Relaxed structures from a DFT study of Cu on Hf's site in HfO2 (P21/c)

They can include metastable forms and reference structures, such as a clean host or a free molecule. Learned potentials proposed many of the starting structures, and made any amorphous part.

A periodic cell (CuHf23O48, charge +1, net moment 2 μB), relaxed in DD-RSH-CAM:
72
Lattice="5.9776 -5.1817 -5.2301 5.9776 5.1817 -5.2301 3.3847 0 10.4407" pbc="T T T"
O 8.501 0.942 -7.044
Hf 10.235 -0.227 -6.824
Hf 7.326 -2.753 -6.334
Hf 7.307 2.422 -6.285
O 9.024 -1.674 -6.028
O 10.84 1.25 -5.329
O 6.166 3.934 -5.154
O 11.353 -1.265 -5.123
O 6.187 -1.234 -5.119
O 8.003 -3.359 -4.444
Cu 6.738 -4.802 -4.258
O 8.035 1.83 -4.327
Hf 9.725 -2.384 -4.166
Hf 9.868 2.609 -4.218
Hf 12.03 0.13 -3.724
Hf 6.878 0.214 -3.702
O 8.625 -0.821 -3.444
O 5.319 1.286 -2.738
O 10.474 1.251 -2.732
O 5.324 -3.78 -2.645
O 10.904 -1.38 -2.51
O 5.808 -1.283 -2.52
O 5.682 3.728 -2.446
O 12.787 0.883 -1.902
O 7.76 -4.462 -1.792
O 7.622 0.838 -1.792
O 2.534 0.912 -1.82
Hf 14.469 -0.233 -1.574
Hf 4.223 -0.188 -1.527
Hf 9.335 -0.241 -1.548
Hf 6.378 -2.721 -1.131
Hf 6.448 2.372 -1.105
O 8.193 -1.841 -0.905
O 8.228 3.455 -0.833
O 2.999 -1.582 -0.595
O 4.896 1.243 -0.109
O 10.018 1.236 -0.128
O 5.404 -1.309 0.06
O 10.427 -1.285 0.115
O 7.212 -3.573 0.65
O 12.34 1.651 0.739
O 7.204 1.702 0.795
Hf 8.88 -2.415 1.06
Hf 8.925 2.755 1.076
Hf 6.02 0.232 1.501
Hf 11.11 0.205 1.533
O 7.673 -0.946 1.799
O 12.801 -0.886 1.808
O 7.756 4.256 1.795
O 9.594 -3.851 2.439
O 1.909 -0.089 2.452
O 4.409 1.262 2.498
O 9.542 1.323 2.486
O 4.736 -1.396 2.605
O 10.004 -1.312 2.718
O 10.06 3.833 2.707
O 6.723 0.847 3.378
Hf 8.46 -0.213 3.698
Hf 3.592 -0.279 3.872
Hf 5.639 -2.89 4.143
Hf 5.612 2.392 4.144
O 7.245 -1.68 4.437
O 7.27 3.49 4.42
O 9.049 -3.837 4.957
O 4.083 1.228 5.141
O 9.174 1.272 5.092
O 4.578 -1.295 5.354
O 6.383 1.687 6.001
Hf 8.063 -2.404 6.311
Hf 8.072 2.831 6.323
Hf 5.208 0.227 6.784
O 6.843 -0.964 7.119

A periodic cell (CuHf23O48, charge +1), relaxed in HSE06:
72
Lattice="5.9776 -5.1817 -5.2301 5.9776 5.1817 -5.2301 3.3847 0 10.4407" pbc="T T T"
O 8.494 0.935 -7.027
Hf 10.238 -0.227 -6.824
Hf 7.327 -2.752 -6.339
Hf 7.306 2.419 -6.285
O 9.031 -1.684 -6.033
O 10.831 1.247 -5.326
O 6.17 3.937 -5.15
O 11.36 -1.264 -5.123
O 6.196 -1.235 -5.12
O 7.988 -3.334 -4.417
Cu 6.779 -4.797 -4.282
O 8.022 1.855 -4.304
Hf 9.739 -2.374 -4.158
Hf 9.867 2.617 -4.216
Hf 12.025 0.141 -3.722
Hf 6.878 0.218 -3.704
O 8.635 -0.803 -3.456
O 5.312 1.284 -2.737
O 10.464 1.258 -2.723
O 5.311 -3.784 -2.644
O 10.916 -1.378 -2.513
O 5.822 -1.291 -2.524
O 5.683 3.726 -2.449
O 12.787 0.878 -1.891
O 7.736 -4.474 -1.793
O 7.617 0.827 -1.778
O 2.534 0.906 -1.81
Hf 14.472 -0.241 -1.574
Hf 4.231 -0.196 -1.528
Hf 9.338 -0.241 -1.544
Hf 6.378 -2.737 -1.134
Hf 6.444 2.369 -1.107
O 8.203 -1.857 -0.923
O 8.229 3.45 -0.848
O 2.998 -1.583 -0.601
O 4.882 1.246 -0.105
O 10.01 1.237 -0.125
O 5.411 -1.304 0.059
O 10.436 -1.281 0.112
O 7.214 -3.57 0.655
O 12.335 1.658 0.75
O 7.199 1.713 0.805
Hf 8.884 -2.413 1.06
Hf 8.93 2.759 1.075
Hf 6.019 0.231 1.497
Hf 11.11 0.208 1.535
O 7.679 -0.939 1.787
O 12.8 -0.884 1.8
O 7.761 4.265 1.782
O 9.589 -3.852 2.446
O 1.888 -0.109 2.436
O 4.397 1.268 2.499
O 9.532 1.324 2.491
O 4.748 -1.391 2.604
O 10.01 -1.314 2.712
O 10.069 3.831 2.705
O 6.715 0.838 3.387
Hf 8.463 -0.217 3.698
Hf 3.587 -0.272 3.861
Hf 5.637 -2.887 4.142
Hf 5.608 2.388 4.145
O 7.254 -1.69 4.429
O 7.275 3.481 4.41
O 9.049 -3.846 4.963
O 4.071 1.228 5.143
O 9.164 1.272 5.094
O 4.585 -1.295 5.348
O 6.378 1.688 6.009
Hf 8.068 -2.407 6.318
Hf 8.071 2.834 6.325
Hf 5.206 0.223 6.78
O 6.847 -0.961 7.111

A periodic cell (CuHf23O48, net moment 3 μB), relaxed in HSE06:
72
Lattice="5.9776 -5.1817 -5.2301 5.9776 5.1817 -5.2301 3.3847 0 10.4407" pbc="T T T"
O 8.475 0.893 -7.039
Hf 10.18 -0.213 -6.762
Hf 7.292 2.409 -6.301
O 9 -1.736 -5.979
O 10.845 1.262 -5.369
O 11.333 -1.256 -5.113
O 6.24 -1.242 -5.118
O 6.2 4.007 -5.08
O 7.989 -3.625 -4.387
O 8.047 1.705 -4.425
Hf 9.751 2.811 -4.152
Hf 9.832 -2.349 -4.138
Hf 6.859 0.217 -3.711
Hf 12.003 0.233 -3.712
O 8.546 -0.958 -3.41
O 5.34 -3.91 -2.769
O 10.403 1.326 -2.751
O 5.313 1.343 -2.727
O 5.781 -1.355 -2.515
O 10.902 -1.329 -2.519
O 5.815 3.842 -2.483
O 7.621 -4.323 -1.809
O 2.498 0.878 -1.774
O 7.623 0.859 -1.825
O 12.722 0.9 -1.849
Hf 4.213 -0.223 -1.538
Hf 9.338 -0.22 -1.536
Hf 14.469 -0.17 -1.512
Hf 6.421 -2.815 -1.125
Hf 6.461 2.359 -1.09
O 3.045 -1.721 -0.796
O 8.154 -1.728 -0.826
O 8.162 3.463 -0.801
O 4.858 1.261 -0.115
O 9.983 1.259 -0.128
O 5.356 -1.255 0.097
O 10.464 -1.246 0.095
O 7.191 -3.471 0.758
O 7.182 1.714 0.788
O 12.303 1.704 0.777
Hf 8.897 -2.374 1.048
Hf 8.894 2.824 1.092
Hf 6.008 0.208 1.511
Hf 11.113 0.23 1.517
O 2.621 -0.879 1.833
O 7.717 -0.881 1.802
O 12.806 -0.9 1.839
Cu 0.922 0.027 1.805
O 7.721 4.312 1.815
O 9.589 -3.848 2.417
O 4.449 1.341 2.481
O 9.553 1.345 2.486
O 4.921 -1.331 2.715
O 10.016 -1.325 2.703
O 10.037 3.864 2.73
O 6.763 0.901 3.384
Hf 3.373 -0.222 3.693
Hf 8.454 -0.203 3.693
Hf 5.577 -2.802 4.135
Hf 10.631 -2.796 4.057
Hf 5.597 2.384 4.137
O 7.245 -1.652 4.437
O 7.289 3.507 4.431
O 9.016 -3.746 4.912
O 4.025 1.264 5.073
O 9.116 1.279 5.099
O 4.485 -1.254 5.344
O 6.34 1.72 6.008
Hf 8.071 -2.426 6.276
Hf 8.065 2.859 6.294
Hf 5.175 0.211 6.725
O 6.867 -0.885 7.04

A periodic cell (CuHf23O48, charge -3), relaxed in HSE06:
72
Lattice="5.9776 -5.1817 -5.2301 5.9776 5.1817 -5.2301 3.3847 0 10.4407" pbc="T T T"
O 8.439 0.837 -7.026
Hf 10.246 -0.197 -6.792
Hf 7.323 -2.842 -6.268
Hf 7.288 2.395 -6.311
O 9.035 -1.699 -6.059
O 10.87 1.22 -5.304
O 6.155 3.848 -5.229
O 11.355 -1.263 -5.095
O 6.227 -1.243 -5.115
O 8.031 -3.338 -4.434
O 8.04 1.728 -4.434
Hf 9.719 -2.376 -4.167
Hf 4.716 -2.452 -4.125
Hf 9.781 2.81 -4.146
Hf 6.865 0.216 -3.719
Hf 11.971 0.217 -3.695
O 8.614 -0.82 -3.421
O 5.301 1.283 -2.757
O 10.402 1.345 -2.713
O 5.144 -3.758 -2.61
O 5.844 -1.325 -2.515
O 10.889 -1.324 -2.482
O 5.67 3.732 -2.451
O 2.523 0.856 -1.825
O 7.612 0.883 -1.813
O 12.707 0.867 -1.81
O 7.641 -4.288 -1.637
Hf 4.236 -0.245 -1.553
Hf 9.324 -0.212 -1.523
Hf 14.468 -0.202 -1.525
Hf 6.43 -2.854 -1.117
Hf 6.407 2.374 -1.094
O 3.057 -1.742 -0.822
O 8.156 -1.705 -0.802
O 8.139 3.441 -0.795
O 4.865 1.247 -0.133
O 9.972 1.264 -0.116
O 5.356 -1.247 0.094
O 10.46 -1.244 0.122
O 7.177 1.719 0.815
O 12.277 1.735 0.802
O 7.152 -3.415 0.867
Hf 8.901 -2.383 1.081
Hf 8.893 2.819 1.072
Cu 1.049 0.104 1.348
Hf 5.995 0.206 1.526
Hf 11.114 0.228 1.534
O 12.816 -0.852 1.768
O 7.745 -0.847 1.794
O 7.721 4.317 1.806
O 2.737 -0.939 1.854
O 9.579 -3.876 2.44
O 4.45 1.339 2.483
O 9.531 1.351 2.491
O 5.038 -1.339 2.724
O 10.021 -1.35 2.726
O 10.058 3.854 2.676
O 6.764 0.891 3.406
Hf 3.283 -0.211 3.65
Hf 8.471 -0.229 3.703
Hf 5.583 -2.791 4.138
Hf 5.573 2.376 4.133
O 7.271 -1.685 4.422
O 7.231 3.512 4.418
O 8.993 -3.815 4.959
O 9.115 1.238 5.095
O 4.035 1.276 5.105
O 4.472 -1.249 5.316
O 6.348 1.719 6.013
Hf 8.069 2.854 6.3
Hf 5.168 0.21 6.718
O 6.882 -0.898 7.016

A periodic cell (CuHf23O48, charge +1), relaxed in DD-RSH-CAM:
72
Lattice="5.9776 -5.1817 -5.2301 5.9776 5.1817 -5.2301 3.3847 0 10.4407" pbc="T T T"
O 8.482 0.941 -7.036
Hf 10.233 -0.217 -6.818
Hf 7.349 -2.714 -6.379
Hf 7.327 2.408 -6.28
O 9.024 -1.68 -5.995
O 10.859 1.242 -5.326
O 11.346 -1.275 -5.082
O 6.184 -1.229 -5.134
O 6.189 4.02 -5.053
O 7.929 -3.322 -4.41
O 8.059 1.807 -4.344
Hf 9.888 2.624 -4.229
Hf 9.772 -2.368 -4.132
Hf 4.673 2.827 -4.082
Hf 6.889 0.209 -3.703
Hf 12.039 0.152 -3.716
O 8.637 -0.831 -3.435
O 5.243 -3.777 -2.652
O 5.321 1.253 -2.746
O 10.491 1.27 -2.727
O 10.919 -1.369 -2.499
O 5.824 -1.312 -2.533
O 5.6 3.678 -2.398
O 7.675 -4.485 -1.861
O 12.803 0.894 -1.876
O 7.622 0.836 -1.796
O 2.535 0.91 -1.806
Hf 14.46 -0.246 -1.564
Hf 4.244 -0.203 -1.527
Hf 9.338 -0.235 -1.539
Hf 6.423 -2.8 -1.176
Hf 6.454 2.366 -1.094
O 8.195 -1.815 -0.892
O 8.207 3.431 -0.818
O 2.994 -1.574 -0.593
O 4.877 1.237 -0.103
O 10.016 1.246 -0.127
O 5.417 -1.321 0.043
O 10.441 -1.275 0.112
O 7.226 -3.569 0.654
O 12.339 1.663 0.736
O 7.192 1.697 0.808
Cu 0.945 0.403 0.892
Hf 8.878 -2.404 1.047
Hf 8.916 2.762 1.069
Hf 6.01 0.212 1.498
Hf 11.108 0.218 1.524
O 7.674 -0.94 1.806
O 12.776 -0.89 1.816
O 7.758 4.263 1.81
O 1.889 -0.215 2.283
O 9.59 -3.841 2.446
O 4.418 1.294 2.493
O 9.537 1.324 2.484
O 4.707 -1.366 2.598
O 10.005 -1.301 2.705
O 10.057 3.838 2.739
O 6.717 0.838 3.389
Hf 8.459 -0.202 3.694
Hf 3.474 -0.228 3.805
Hf 5.619 -2.854 4.145
Hf 5.612 2.381 4.151
O 7.271 -1.706 4.431
O 7.312 3.464 4.431
O 9.19 -3.906 5.007
O 4.061 1.235 5.119
O 9.178 1.303 5.096
O 4.539 -1.273 5.335
O 6.364 1.688 6.017
Hf 8.055 -2.389 6.332
Hf 5.186 0.218 6.775
O 6.836 -0.962 7.117

A periodic cell (CuHf23O48, charge -3), relaxed in DD-RSH-CAM:
72
Lattice="5.9776 -5.1817 -5.2301 5.9776 5.1817 -5.2301 3.3847 0 10.4407" pbc="T T T"
O 8.445 0.85 -7.043
Hf 10.241 -0.192 -6.797
Hf 7.327 -2.835 -6.266
Hf 7.29 2.396 -6.31
O 9.031 -1.685 -6.048
O 10.881 1.222 -5.307
O 6.14 3.834 -5.235
O 11.346 -1.263 -5.092
O 6.216 -1.243 -5.11
O 8.04 -3.334 -4.446
O 8.048 1.713 -4.45
Hf 9.718 -2.375 -4.168
Hf 9.775 2.805 -4.144
Hf 6.87 0.213 -3.716
Hf 11.978 0.214 -3.694
O 8.609 -0.828 -3.407
O 5.31 1.28 -2.761
O 10.415 1.341 -2.717
O 5.154 -3.755 -2.61
O 5.833 -1.322 -2.511
O 10.878 -1.321 -2.478
O 5.652 3.725 -2.445
O 2.529 0.869 -1.838
O 7.618 0.894 -1.825
O 12.714 0.878 -1.822
O 7.653 -4.275 -1.65
Hf 4.23 -0.24 -1.553
Hf 9.319 -0.207 -1.523
Hf 14.463 -0.2 -1.521
Hf 6.438 -2.852 -1.118
Hf 6.413 2.378 -1.094
O 3.049 -1.732 -0.809
O 8.15 -1.693 -0.789
O 8.131 3.453 -0.779
O 4.876 1.249 -0.137
O 9.983 1.267 -0.119
O 5.343 -1.249 0.096
O 10.448 -1.245 0.124
O 7.182 1.706 0.802
O 12.283 1.725 0.789
O 7.159 -3.425 0.855
Hf 8.897 -2.385 1.081
Hf 8.886 2.816 1.071
Cu 1.046 0.094 1.35
Hf 5.998 0.201 1.528
Hf 11.119 0.224 1.532
O 7.739 -0.857 1.806
O 12.81 -0.861 1.778
O 7.716 4.306 1.821
O 2.734 -0.958 1.873
O 9.589 -3.876 2.437
O 4.461 1.34 2.478
O 9.542 1.35 2.487
O 5.034 -1.337 2.728
O 10.011 -1.346 2.729
O 10.048 3.856 2.677
O 6.77 0.9 3.394
Hf 3.279 -0.209 3.65
Hf 8.467 -0.227 3.702
Hf 5.589 -2.788 4.137
Hf 5.576 2.379 4.133
O 7.266 -1.676 4.435
O 7.221 3.521 4.428
O 9.007 -3.813 4.955
O 9.125 1.234 5.093
O 4.045 1.278 5.102
O 4.462 -1.251 5.32
O 6.353 1.707 6
Hf 8.097 -2.456 6.313
Hf 8.062 2.85 6.298
Hf 5.171 0.207 6.719
O 6.875 -0.909 7.03
